Relaxed structures: Sr2ZnWO6

In Sr2ZnWO6, every Sr atom was replaced by Ca or Ba. Each began in the structure of Sr2ZnWO6, and the atoms and the lattice relaxed within its symmetry.

Sr2ZnWO6 (I4/m), relaxed in LDA (GPAW):
{"group": "I4/m", "cell": {"a": 5.481, "c": 7.931}, "sites": [["O", "4e", 0, 0, 0.2598], ["O", "8h", 0.1958, 0.7142, 0.5], ["Sr", "4d", 0, 0.5, 0.25], ["W", "2b", 0, 0, 0.5], ["Zn", "2a", 0, 0, 0]]}

Sr2ZnWO6 (I4/m), relaxed in HISS+SOC (our DFT code):
{"group": "I4/m", "cell": {"a": 5.554, "c": 7.988}, "sites": [["O", "4e", 0, 0, 0.2621], ["O", "8h", 0.1972, 0.7212, 0.5], ["Sr", "4d", 0, 0.5, 0.25], ["W", "2b", 0, 0, 0.5], ["Zn", "2a", 0, 0, 0]]}

Ca2ZnWO6 (I4/m), unstable to distortion according to a learned potential, relaxed in PBEsol (our DFT code):
{"group": "I4/m", "cell": {"a": 5.443, "c": 7.842}, "sites": [["Ca", "4d", 0, 0.5, 0.25], ["O", "4e", 0, 0, 0.2567], ["O", "8h", 0.1688, 0.6912, 0.5], ["W", "2b", 0, 0, 0.5], ["Zn", "2a", 0, 0, 0]]}

Ca2ZnWO6 (I4/m), unstable to distortion according to a learned potential, relaxed in LDA (GPAW):
{"group": "I4/m", "cell": {"a": 5.364, "c": 7.776}, "sites": [["Ca", "4d", 0, 0.5, 0.25], ["O", "4e", 0, 0, 0.2565], ["O", "8h", 0.1701, 0.69, 0.5], ["W", "2b", 0, 0, 0.5], ["Zn", "2a", 0, 0, 0]]}

Ca2ZnWO6 (I4/m), unstable to distortion according to a learned potential, relaxed in HSE06 (our DFT code):
{"group": "I4/m", "cell": {"a": 5.472, "c": 7.853}, "sites": [["Ca", "4d", 0, 0.5, 0.25], ["O", "4e", 0, 0, 0.2581], ["O", "8h", 0.1697, 0.6958, 0.5], ["W", "2b", 0, 0, 0.5], ["Zn", "2a", 0, 0, 0]]}

Ca2ZnWO6 (I4/m), unstable to distortion according to a learned potential, relaxed in HISS+SOC (our DFT code):
{"group": "I4/m", "cell": {"a": 5.446, "c": 7.829}, "sites": [["Ca", "4d", 0, 0.5, 0.25], ["O", "4e", 0, 0, 0.2585], ["O", "8h", 0.1705, 0.6967, 0.5], ["W", "2b", 0, 0, 0.5], ["Zn", "2a", 0, 0, 0]]}

Ba2ZnWO6 (Fm-3m), relaxed in HISS+SOC (our DFT code):
{"group": "Fm-3m", "cell": {"a": 8.086}, "sites": [["Ba", "8c", 0.25, 0.25, 0.25], ["O", "24e", 0, 0, 0.2641], ["W", "4b", 0, 0, 0.5], ["Zn", "4a", 0, 0, 0]]}

Ba2ZnWO6 (I4/mmm), held on the lattice of Sr2ZnWO6, relaxed in r2SCAN (our DFT code):
{"group": "I4/mmm", "cell": {"a": 5.575, "c": 8.032}, "sites": [["Ba", "4d", 0, 0.5, 0.25], ["O", "4e", 0, 0, 0.262], ["O", "8h", 0.2413, 0.2413, 0.5], ["W", "2b", 0, 0, 0.5], ["Zn", "2a", 0, 0, 0]]}

Ba2ZnWO6 (I4/mmm), held on the lattice of Sr2ZnWO6, relaxed in PBEsol (our DFT code):
{"group": "I4/mmm", "cell": {"a": 5.548, "c": 8.017}, "sites": [["Ba", "4d", 0, 0.5, 0.25], ["O", "4e", 0, 0, 0.2615], ["O", "8h", 0.2422, 0.2422, 0.5], ["W", "2b", 0, 0, 0.5], ["Zn", "2a", 0, 0, 0]]}

Ba2ZnWO6 (I4/mmm), held on the lattice of Sr2ZnWO6, relaxed in LDA (GPAW):
{"group": "I4/mmm", "cell": {"a": 5.481, "c": 7.932}, "sites": [["Ba", "4d", 0, 0.5, 0.25], ["O", "4e", 0, 0, 0.2611], ["O", "8h", 0.2429, 0.2429, 0.5], ["W", "2b", 0, 0, 0.5], ["Zn", "2a", 0, 0, 0]]}
